Relaxed structures: Sc6Ag5Bi

In Sc6Ag5Bi, one Sc atom in 12 (next to 6 Ag, 2 Bi and 6 Sc) was replaced by Nb or Lu. All runs used one cell of 24 atoms, in which the atoms and the lattice relaxed.

Sc6Ag5Bi (C2/m), relaxed in r2SCAN:
{"group": "C2/m", "cell": {"a": 8.449, "b": 14.787, "c": 4.887, "beta": 125.31}, "sites": [["Ag", "2c", 0, 0, 0.5], ["Ag", "4g", 0, 0.1659, 0], ["Ag", "4h", 0, 0.3263, 0.5], ["Bi", "2b", 0, 0.5, 0], ["Sc", "4i", 0.2378, 0, 0.2379], ["Sc", "8j", 0.2446, 0.1713, 0.7447]]}

Sc6Ag5Bi (C2/m), relaxed in PBEsol:
{"group": "C2/m", "cell": {"a": 8.371, "b": 14.606, "c": 4.838, "beta": 125.28}, "sites": [["Ag", "2c", 0, 0, 0.5], ["Ag", "4g", 0, 0.166, 0], ["Ag", "4h", 0, 0.3286, 0.5], ["Bi", "2b", 0, 0.5, 0], ["Sc", "4i", 0.238, 0, 0.2381], ["Sc", "8j", 0.2441, 0.1712, 0.7442]]}

Nb substituting for Sc (next to 6 Ag, 2 Bi and 6 Sc) in Sc6Ag5Bi (C2/m), 1 in 12, relaxed in r2SCAN:
24
Lattice="4.8575 -6.8999 0 -4.8432 -6.8897 0 2.4216 3.4449 -7.3511" pbc="T T T"
Sc 0.17 -8.641 -5.011
Ag 2.434 -3.521 -4.96
Sc -0.168 -1.817 -5.009
Sc 4.832 -5.138 -4.841
Ag 2.395 0.084 -4.838
Ag 2.452 -6.779 -4.683
Sc 0.02 -5.162 -4.719
Ag -2.444 -3.581 -4.705
Ag 0.031 -10.224 -2.668
Sc 2.441 -1.717 -2.633
Ag -0.022 -0.136 -2.646
Sc 2.411 -8.583 -2.51
Ag -0.027 -3.36 -2.513
Ag 0.012 -6.965 -2.391
Sc -2.589 -5.262 -2.342
Sc 2.592 -5.196 -2.34
Nb 0.007 -11.997 0
Sc 0.01 -8.818 0
Ag -2.221 -7.011 0
Ag 2.294 -6.961 0
Sc 0.014 -5.33 0
Bi -2.26 -3.411 0
Bi 2.27 -3.366 0
Sc 0.024 -1.228 0

Nb substituting for Sc (next to 6 Ag, 2 Bi and 6 Sc) in Sc6Ag5Bi (C2/m), 1 in 12, relaxed in PBEsol:
24
Lattice="4.8113 -6.812 0 -4.7982 -6.8027 0 2.3991 3.4014 -7.2769" pbc="T T T"
Sc 0.119 -8.528 -4.914
Ag 2.407 -3.459 -4.902
Sc -0.122 -1.788 -4.917
Sc 4.792 -5.072 -4.796
Ag 2.373 0.066 -4.822
Ag 2.427 -6.724 -4.682
Sc 0.009 -5.087 -4.694
Ag -2.425 -3.492 -4.71
Ag 0.028 -10.125 -2.595
Sc 2.408 -1.686 -2.583
Ag -0.026 -0.09 -2.567
Sc 2.393 -8.473 -2.481
Ag -0.026 -3.336 -2.455
Ag 0.008 -6.861 -2.375
Sc -2.521 -5.19 -2.36
Sc 2.518 -5.127 -2.363
Nb 0.013 -11.887 0
Sc 0.021 -8.643 0
Ag -2.246 -6.898 0
Ag 2.318 -6.846 0
Sc 0.017 -5.237 0
Bi -2.291 -3.394 0
Bi 2.316 -3.353 0
Sc 0.021 -1.315 0

Lu substituting for Sc (next to 6 Ag, 2 Bi and 6 Sc) in Sc6Ag5Bi (C2/m), 1 in 12, relaxed in r2SCAN:
24
Lattice="4.9071 -6.9224 0 -4.9042 -6.9203 0 2.4521 3.4602 -7.4082" pbc="T T T"
Ag 2.457 -3.471 -4.961
Sc -0.005 -8.677 -4.874
Sc 0.005 -5.16 -4.859
Sc 4.904 -5.149 -4.866
Ag -2.454 -3.487 -4.896
Sc 0.008 -1.776 -4.878
Ag 2.468 -6.9 -4.813
Ag 2.439 0.009 -4.822
Ag 0.016 -10.36 -2.595
Ag -0.013 -3.451 -2.586
Sc 2.452 -8.609 -2.542
Sc -2.444 -5.237 -2.53
Sc 2.447 -5.217 -2.534
Sc 2.457 -1.7 -2.55
Ag -0.002 -0.027 -2.512
Ag 0.005 -6.931 -2.447
Lu 0.001 -12.194 0
Sc 0 -8.591 0
Ag -2.402 -6.945 0
Ag 2.402 -6.937 0
Sc 0 -5.288 0
Bi -2.399 -3.432 0
Bi 2.398 -3.432 0
Sc 0.002 -1.625 0

Lu substituting for Sc (next to 6 Ag, 2 Bi and 6 Sc) in Sc6Ag5Bi (C2/m), 1 in 12, relaxed in PBEsol:
24
Lattice="4.8589 -6.8616 0 -4.8557 -6.8593 0 2.4278 3.4296 -7.3177" pbc="T T T"
Ag 2.434 -3.445 -4.902
Sc -0.003 -8.603 -4.819
Ag 2.447 -6.834 -4.783
Sc 0.005 -5.113 -4.796
Sc 4.856 -5.1 -4.809
Ag -2.43 -3.46 -4.828
Sc 0.006 -1.767 -4.825
Ag 2.413 0.013 -4.8
Ag 0.019 -10.263 -2.535
Sc 2.428 -8.529 -2.509
Sc -2.422 -5.197 -2.493
Sc 2.425 -5.173 -2.498
Ag -0.015 -3.416 -2.517
Sc 2.433 -1.683 -2.521
Ag -0.002 -0.03 -2.49
Ag 0.006 -6.874 -2.415
Lu 0.001 -12.088 0
Sc 0 -8.524 0
Ag -2.373 -6.889 0
Ag 2.372 -6.875 0
Sc -0.001 -5.237 0
Bi -2.373 -3.401 0
Bi 2.372 -3.399 0
Sc 0.002 -1.605 0
